Relaxed structures: TaN

In TaN, one N atom in 18 was replaced by H, F or Cl. All runs used one cell of 36 atoms, in which the atoms and the lattice relaxed.

TaN (P-6m2), relaxed in r2SCAN+rVV10:
{"group": "P-6m2", "cell": {"a": 2.93, "c": 2.88}, "sites": [["N", "1c", "1/3", "2/3", 0], ["Ta", "1b", 0, 0, 0.5]]}

TaN (P-6m2), relaxed in HISS:
{"group": "P-6m2", "cell": {"a": 2.918, "c": 2.868}, "sites": [["N", "1c", "1/3", "2/3", 0], ["Ta", "1b", 0, 0, 0.5]]}

H substituting for N in TaN (P-6m2), 1 in 18, relaxed in r2SCAN:
{"group": "R3m", "cell": {"a": 8.817, "c": 17.306}, "sites": [["H", "3a", 0, 0, 0.972], ["N", "3a", 0, 0, 0.1387], ["N", "3a", 0, 0, 0.3054], ["N", "3a", 0, 0, 0.4725], ["N", "3a", 0, 0, 0.639], ["N", "3a", 0, 0, 0.8055], ["N", "18c", 0.0001, 0.3349, 0.9722], ["N", "18c", 0.0004, 0.3327, 0.4722], ["Ta", "9b", 0.1082, 0.5541, 0.7219], ["Ta", "9b", 0.1088, 0.5544, 0.5559], ["Ta", "9b", 0.1099, 0.555, 0.2224], ["Ta", "9b", 0.1105, 0.5553, 0.3891], ["Ta", "9b", 0.1109, 0.5554, 0.8887], ["Ta", "9b", 0.1109, 0.5554, 0.0554]]}

H substituting for N in TaN (P-6m2), 1 in 18, relaxed in PBEsol:
{"group": "R3m", "cell": {"a": 8.778, "c": 17.222}, "sites": [["H", "3a", 0, 0, 0.9721], ["N", "3a", 0, 0, 0.1386], ["N", "3a", 0, 0, 0.3054], ["N", "3a", 0, 0, 0.4725], ["N", "3a", 0, 0, 0.639], ["N", "3a", 0, 0, 0.8056], ["N", "18c", 0.0004, 0.3328, 0.4722], ["N", "18c", 0.0015, 0.3334, 0.3056], ["Ta", "9b", 0.1088, 0.5544, 0.7219], ["Ta", "9b", 0.1094, 0.5547, 0.556], ["Ta", "9b", 0.11, 0.555, 0.2223], ["Ta", "9b", 0.1105, 0.5553, 0.3891], ["Ta", "9b", 0.1108, 0.5554, 0.8887], ["Ta", "9b", 0.1109, 0.5555, 0.0554]]}

H substituting for N in TaN (P-6m2), 1 in 18, relaxed in r2SCAN+rVV10:
{"group": "R3m", "cell": {"a": 8.797, "c": 17.277}, "sites": [["H", "3a", 0, 0, 0.9721], ["N", "3a", 0, 0, 0.1387], ["N", "3a", 0, 0, 0.3054], ["N", "3a", 0, 0, 0.4725], ["N", "3a", 0, 0, 0.639], ["N", "3a", 0, 0, 0.8055], ["N", "18c", 0.0001, 0.3349, 0.9722], ["N", "18c", 0.0004, 0.3328, 0.4722], ["Ta", "9b", 0.1084, 0.5542, 0.7219], ["Ta", "9b", 0.109, 0.5545, 0.5559], ["Ta", "9b", 0.11, 0.555, 0.2224], ["Ta", "9b", 0.1105, 0.5553, 0.3891], ["Ta", "9b", 0.1109, 0.5554, 0.8887], ["Ta", "9b", 0.1109, 0.5554, 0.0554]]}

H substituting for N in TaN (P-6m2), 1 in 18, relaxed in HSE06:
{"group": "R3m", "cell": {"a": 8.794, "c": 17.245}, "sites": [["H", "3a", 0, 0, 0.9721], ["N", "3a", 0, 0, 0.1385], ["N", "3a", 0, 0, 0.3054], ["N", "3a", 0, 0, 0.4726], ["N", "3a", 0, 0, 0.639], ["N", "3a", 0, 0, 0.8057], ["N", "18c", 0.0003, 0.3353, 0.9722], ["N", "18c", 0.0003, 0.3325, 0.4722], ["Ta", "9b", 0.1078, 0.5539, 0.7219], ["Ta", "9b", 0.1083, 0.5542, 0.556], ["Ta", "9b", 0.1098, 0.5549, 0.2224], ["Ta", "9b", 0.1105, 0.5552, 0.3891], ["Ta", "9b", 0.1108, 0.5554, 0.0554], ["Ta", "9b", 0.1109, 0.5554, 0.8886]]}

H substituting for N in TaN (P-6m2), 1 in 18, relaxed in HISS:
{"group": "R3m", "cell": {"a": 8.767, "c": 17.199}, "sites": [["H", "3a", 0, 0, 0.9721], ["N", "3a", 0, 0, 0.1385], ["N", "3a", 0, 0, 0.3054], ["N", "3a", 0, 0, 0.4726], ["N", "3a", 0, 0, 0.6391], ["N", "3a", 0, 0, 0.8056], ["N", "18c", 0.0003, 0.3325, 0.4722], ["N", "18c", 0.0004, 0.3355, 0.9722], ["Ta", "9b", 0.1075, 0.5538, 0.7219], ["Ta", "9b", 0.108, 0.554, 0.5559], ["Ta", "9b", 0.1097, 0.5549, 0.2224], ["Ta", "9b", 0.1104, 0.5552, 0.3891], ["Ta", "9b", 0.1108, 0.5554, 0.0555], ["Ta", "9b", 0.1109, 0.5554, 0.8886]]}

F substituting for N in TaN (P-6m2), 1 in 18, relaxed in r2SCAN:
{"group": "R3m", "cell": {"a": 8.814, "c": 17.487}, "sites": [["F", "3a", 0, 0, 0.9881], ["N", "3a", 0, 0, 0.1399], ["N", "3a", 0, 0, 0.3052], ["N", "3a", 0, 0, 0.472], ["N", "3a", 0, 0, 0.6377], ["N", "3a", 0, 0, 0.8021], ["N", "18c", 0.0003, 0.3325, 0.4717], ["N", "18c", 0.0016, 0.3303, 0.9719], ["Ta", "9b", 0.1035, 0.5518, 0.7259], ["Ta", "9b", 0.1076, 0.5538, 0.5514], ["Ta", "9b", 0.1103, 0.5552, 0.2219], ["Ta", "9b", 0.1109, 0.2218, 0.2229], ["Ta", "9b", 0.111, 0.222, 0.7209], ["Ta", "9b", 0.1111, 0.2221, 0.3882]]}

F substituting for N in TaN (P-6m2), 1 in 18, relaxed in PBEsol:
{"group": "R3m", "cell": {"a": 8.783, "c": 17.375}, "sites": [["F", "3a", 0, 0, 0.9847], ["N", "3a", 0, 0, 0.1393], ["N", "3a", 0, 0, 0.3053], ["N", "3a", 0, 0, 0.4721], ["N", "3a", 0, 0, 0.6379], ["N", "3a", 0, 0, 0.8035], ["N", "18c", 0.0001, 0.3324, 0.4718], ["N", "18c", 0.0016, 0.331, 0.9719], ["Ta", "9b", 0.1037, 0.5519, 0.7255], ["Ta", "9b", 0.1064, 0.5532, 0.5519], ["Ta", "9b", 0.1103, 0.5552, 0.222], ["Ta", "9b", 0.1109, 0.2218, 0.2228], ["Ta", "9b", 0.111, 0.222, 0.7211], ["Ta", "9b", 0.111, 0.2221, 0.3883]]}

F substituting for N in TaN (P-6m2), 1 in 18, relaxed in r2SCAN+rVV10:
{"group": "R3m", "cell": {"a": 8.796, "c": 17.44}, "sites": [["F", "3a", 0, 0, 0.9854], ["N", "3a", 0, 0, 0.1395], ["N", "3a", 0, 0, 0.3053], ["N", "3a", 0, 0, 0.4721], ["N", "3a", 0, 0, 0.6378], ["N", "3a", 0, 0, 0.8028], ["N", "18c", 0.0001, 0.3325, 0.4718], ["N", "18c", 0.0016, 0.3305, 0.9719], ["Ta", "9b", 0.1038, 0.5519, 0.7257], ["Ta", "9b", 0.1069, 0.5535, 0.5518], ["Ta", "9b", 0.1103, 0.5552, 0.222], ["Ta", "9b", 0.1109, 0.2218, 0.2228], ["Ta", "9b", 0.111, 0.2221, 0.721], ["Ta", "9b", 0.111, 0.2221, 0.3883]]}

F substituting for N in TaN (P-6m2), 1 in 18, relaxed in HSE06:
{"group": "R3m", "cell": {"a": 8.79, "c": 17.461}, "sites": [["F", "3a", 0, 0, 0.9936], ["N", "3a", 0, 0, 0.1406], ["N", "3a", 0, 0, 0.3052], ["N", "3a", 0, 0, 0.4718], ["N", "3a", 0, 0, 0.6374], ["N", "3a", 0, 0, 0.8011], ["N", "18c", 0.0005, 0.3325, 0.4714], ["N", "18c", 0.0016, 0.3299, 0.9718], ["Ta", "9b", 0.1034, 0.5517, 0.7262], ["Ta", "9b", 0.1093, 0.5546, 0.5508], ["Ta", "9b", 0.1103, 0.5551, 0.2218], ["Ta", "9b", 0.1109, 0.2219, 0.223], ["Ta", "9b", 0.111, 0.222, 0.7205], ["Ta", "9b", 0.1111, 0.5556, 0.0547]]}

F substituting for N in TaN (P-6m2), 1 in 18, relaxed in HISS (doubtful: the result may have an error that comes from the set-up or the analysis):
{"group": "R3m", "cell": {"a": 8.759, "c": 17.441}, "sites": [["F", "3a", 0, 0, 0.9964], ["N", "3a", 0, 0, 0.1411], ["N", "3a", 0, 0, 0.3053], ["N", "3a", 0, 0, 0.4717], ["N", "3a", 0, 0, 0.6373], ["N", "3a", 0, 0, 0.8], ["N", "18c", 0.0006, 0.3325, 0.4713], ["N", "18c", 0.0016, 0.3294, 0.9718], ["Ta", "9b", 0.1033, 0.5516, 0.7265], ["Ta", "9b", 0.1103, 0.5551, 0.2216], ["Ta", "9b", 0.1109, 0.2217, 0.2231], ["Ta", "9b", 0.1109, 0.5555, 0.5503], ["Ta", "9b", 0.111, 0.2221, 0.7203], ["Ta", "9b", 0.1111, 0.5555, 0.0546]]}

Cl substituting for N in TaN (P-6m2), 1 in 18, relaxed in r2SCAN:
{"group": "R3m", "cell": {"a": 8.876, "c": 17.441}, "sites": [["Cl", "3a", 0, 0, 0.9721], ["N", "3a", 0, 0, 0.1398], ["N", "3a", 0, 0, 0.3059], ["N", "3a", 0, 0, 0.4734], ["N", "3a", 0, 0, 0.6387], ["N", "3a", 0, 0, 0.8034], ["N", "18c", 0.0003, 0.3321, 0.4722], ["N", "18c", 0.0022, 0.3356, 0.9722], ["Ta", "9b", 0.1002, 0.5501, 0.7256], ["Ta", "9b", 0.1006, 0.5503, 0.5519], ["Ta", "9b", 0.1108, 0.2216, 0.2229], ["Ta", "9b", 0.1108, 0.2217, 0.389], ["Ta", "9b", 0.1109, 0.5554, 0.2225], ["Ta", "9b", 0.111, 0.2221, 0.7214]]}

Cl substituting for N in TaN (P-6m2), 1 in 18, relaxed in PBEsol:
{"group": "R3m", "cell": {"a": 8.839, "c": 17.345}, "sites": [["Cl", "3a", 0, 0, 0.9721], ["N", "3a", 0, 0, 0.1396], ["N", "3a", 0, 0, 0.3058], ["N", "3a", 0, 0, 0.4734], ["N", "3a", 0, 0, 0.6388], ["N", "3a", 0, 0, 0.8036], ["N", "18c", 0, 0.3312, 0.3056], ["N", "18c", 0.0005, 0.3321, 0.4722], ["Ta", "9b", 0.1005, 0.5502, 0.7254], ["Ta", "9b", 0.101, 0.5505, 0.552], ["Ta", "9b", 0.1107, 0.5554, 0.2225], ["Ta", "9b", 0.1108, 0.2216, 0.2228], ["Ta", "9b", 0.1108, 0.2216, 0.389], ["Ta", "9b", 0.1111, 0.5555, 0.3881]]}

Cl substituting for N in TaN (P-6m2), 1 in 18, relaxed in r2SCAN+rVV10:
{"group": "R3m", "cell": {"a": 8.856, "c": 17.411}, "sites": [["Cl", "3a", 0, 0, 0.9721], ["N", "3a", 0, 0, 0.1398], ["N", "3a", 0, 0, 0.3058], ["N", "3a", 0, 0, 0.4734], ["N", "3a", 0, 0, 0.6387], ["N", "3a", 0, 0, 0.8035], ["N", "18c", 0.0003, 0.3321, 0.4722], ["N", "18c", 0.0022, 0.3355, 0.9722], ["Ta", "9b", 0.1002, 0.5501, 0.7255], ["Ta", "9b", 0.1007, 0.5503, 0.5519], ["Ta", "9b", 0.1108, 0.2216, 0.2229], ["Ta", "9b", 0.1108, 0.2217, 0.389], ["Ta", "9b", 0.1109, 0.5554, 0.2225], ["Ta", "9b", 0.111, 0.2221, 0.7214]]}

Cl substituting for N in TaN (P-6m2), 1 in 18, relaxed in HSE06:
{"group": "R3m", "cell": {"a": 8.85, "c": 17.377}, "sites": [["Cl", "3a", 0, 0, 0.9721], ["N", "3a", 0, 0, 0.1398], ["N", "3a", 0, 0, 0.3058], ["N", "3a", 0, 0, 0.4734], ["N", "3a", 0, 0, 0.6387], ["N", "3a", 0, 0, 0.8035], ["N", "18c", 0.0003, 0.3321, 0.4722], ["N", "18c", 0.0023, 0.3356, 0.9722], ["Ta", "9b", 0.1005, 0.5503, 0.7255], ["Ta", "9b", 0.101, 0.5505, 0.552], ["Ta", "9b", 0.1107, 0.5554, 0.2224], ["Ta", "9b", 0.1108, 0.2216, 0.2229], ["Ta", "9b", 0.1109, 0.2217, 0.3891], ["Ta", "9b", 0.1111, 0.2222, 0.7214]]}

Cl substituting for N in TaN (P-6m2), 1 in 18, relaxed in HISS:
{"group": "R3m", "cell": {"a": 8.821, "c": 17.337}, "sites": [["Cl", "3a", 0, 0, 0.9722], ["N", "3a", 0, 0, 0.1398], ["N", "3a", 0, 0, 0.3058], ["N", "3a", 0, 0, 0.4734], ["N", "3a", 0, 0, 0.6387], ["N", "3a", 0, 0, 0.8035], ["N", "18c", 0.0003, 0.3321, 0.4722], ["N", "18c", 0.0022, 0.3355, 0.9722], ["Ta", "9b", 0.1005, 0.5502, 0.7255], ["Ta", "9b", 0.101, 0.5505, 0.552], ["Ta", "9b", 0.1108, 0.5554, 0.2224], ["Ta", "9b", 0.1108, 0.2216, 0.2229], ["Ta", "9b", 0.1108, 0.2217, 0.3891], ["Ta", "9b", 0.1111, 0.2222, 0.7214]]}
